Relaxed structures: SrS3

In SrS3, a fraction x of the S atoms was replaced by O. Every composition used one cell of 8 atoms with 6 of these sites, and the atoms and the lattice relaxed.

SrS3 (Aea2), relaxed in r2SCAN (VASP):
{"group": "Aea2", "cell": {"a": 6.923, "b": 8.128, "c": 7.165}, "sites": [["S", "4a", 0, 0, 0.4662], ["S", "8b", 0.1396, 0.1651, 0.6404], ["Sr", "4a", 0, 0, 0.0011]]}

SrS3 (Aea2), relaxed in LAK (VASP):
{"group": "Aea2", "cell": {"a": 7.065, "b": 8.139, "c": 7.19}, "sites": [["S", "4a", 0, 0, 0.4661], ["S", "8b", 0.1391, 0.1629, 0.6389], ["Sr", "4a", 0, 0, 0.004]]}

SrS3 (Aea2), relaxed in MS1 (VASP):
{"group": "Aea2", "cell": {"a": 7.098, "b": 8.133, "c": 7.253}, "sites": [["S", "4a", 0, 0, 0.466], ["S", "8b", 0.1398, 0.1618, 0.6394], ["Sr", "4a", 0, 0, 0.0031]]}

SrS2O (Aea2), unstable to distortion according to a learned potential, relaxed in PBEsol (VASP):
{"group": "Aea2", "cell": {"a": 7.695, "b": 7.573, "c": 6.162}, "sites": [["O", "4a", 0, 0, 0.4604], ["S", "8b", 0.1339, 0.1301, 0.6199], ["Sr", "4a", 0, 0, 0.0478]]}

SrS2O (Aea2), unstable to distortion according to a learned potential, relaxed in LAK (VASP):
{"group": "Aea2", "cell": {"a": 7.827, "b": 7.667, "c": 6.271}, "sites": [["O", "4a", 0, 0, 0.463], ["S", "8b", 0.1326, 0.1295, 0.6179], ["Sr", "4a", 0, 0, 0.0493]]}

SrS2O (Aea2), unstable to distortion according to a learned potential, relaxed in MS1 (VASP):
{"group": "Aea2", "cell": {"a": 7.845, "b": 7.717, "c": 6.302}, "sites": [["O", "4a", 0, 0, 0.4626], ["S", "8b", 0.1313, 0.1288, 0.6183], ["Sr", "4a", 0, 0, 0.0487]]}

SrSO2 (Aea2), relaxed in PBEsol (VASP):
{"group": "Aea2", "cell": {"a": 6.046, "b": 6.575, "c": 6.435}, "sites": [["O", "8b", 0.1311, 0.1523, 0.6335], ["S", "4a", 0, 0, 0.4812], ["Sr", "4a", 0, 0, 0.9998]]}

SrSO2 (Aea2), relaxed in LAK (VASP):
{"group": "Aea2", "cell": {"a": 6.133, "b": 6.678, "c": 6.503}, "sites": [["O", "8b", 0.1279, 0.1506, 0.6321], ["S", "4a", 0, 0, 0.4827], ["Sr", "4a", 0, 0, 0.0012]]}

SrSO2 (Aea2), relaxed in MS1 (VASP):
{"group": "Aea2", "cell": {"a": 6.148, "b": 6.688, "c": 6.559}, "sites": [["O", "8b", 0.1291, 0.1502, 0.6322], ["S", "4a", 0, 0, 0.4834], ["Sr", "4a", 0, 0, 0.0003]]}

SrSO2 (Aea2), relaxed in LDA (SIESTA):
{"group": "Aea2", "cell": {"a": 5.995, "b": 6.467, "c": 6.337}, "sites": [["O", "8b", 0.1354, 0.1547, 0.6363], ["S", "4a", 0, 0, 0.4788], ["Sr", "4a", 0, 0, 0.9967]]}

Sr2SO5 (C2), relaxed in PBEsol (VASP):
{"group": "C2", "cell": {"a": 6.368, "b": 6.352, "c": 6.01, "beta": 90.45}, "sites": [["O", "2b", 0, 0.9993, 0.5], ["O", "4c", 0.1407, 0.1333, 0.3719], ["O", "4c", 0.1518, 0.6312, 0.1391], ["S", "2a", 0, 0.476, 0], ["Sr", "2a", 0, 0.9972, 0], ["Sr", "2b", 0, 0.4944, 0.5]]}

Sr2SO5 (C2), relaxed in LAK (VASP):
{"group": "C2", "cell": {"a": 6.475, "b": 6.375, "c": 6.084, "beta": 90.57}, "sites": [["O", "2b", 0, 0.9952, 0.5], ["O", "4c", 0.1407, 0.1311, 0.3739], ["O", "4c", 0.1501, 0.6317, 0.1366], ["S", "2a", 0, 0.4788, 0], ["Sr", "2a", 0, 0.9994, 0], ["Sr", "2b", 0, 0.4972, 0.5]]}

Sr2SO5 (C2), relaxed in MS1 (VASP):
{"group": "C2", "cell": {"a": 6.461, "b": 6.453, "c": 6.115, "beta": 90.42}, "sites": [["O", "2b", 0, 0.9979, 0.5], ["O", "4c", 0.1415, 0.1336, 0.3706], ["O", "4c", 0.1492, 0.6305, 0.1381], ["S", "2a", 0, 0.4787, 0], ["Sr", "2a", 0, 0.9981, 0], ["Sr", "2b", 0, 0.4931, 0.5]]}

SrO3 (Aea2), relaxed in PBEsol (VASP):
{"group": "Aea2", "cell": {"a": 5.88, "b": 6.478, "c": 5.928}, "sites": [["O", "4a", 0, 0, 0.4828], ["O", "8b", 0.1223, 0.1432, 0.6275], ["Sr", "4a", 0, 0, 0.0101]]}

SrO3 (Aea2), relaxed in LAK (VASP):
{"group": "Aea2", "cell": {"a": 5.908, "b": 6.601, "c": 5.929}, "sites": [["O", "4a", 0, 0, 0.4804], ["O", "8b", 0.1197, 0.1443, 0.627], ["Sr", "4a", 0, 0, 0.0135]]}

SrO3 (Aea2), relaxed in MS1 (VASP):
{"group": "Aea2", "cell": {"a": 6.046, "b": 6.496, "c": 6.015}, "sites": [["O", "4a", 0, 0, 0.482], ["O", "8b", 0.127, 0.1423, 0.6287], ["Sr", "4a", 0, 0, 0.0087]]}
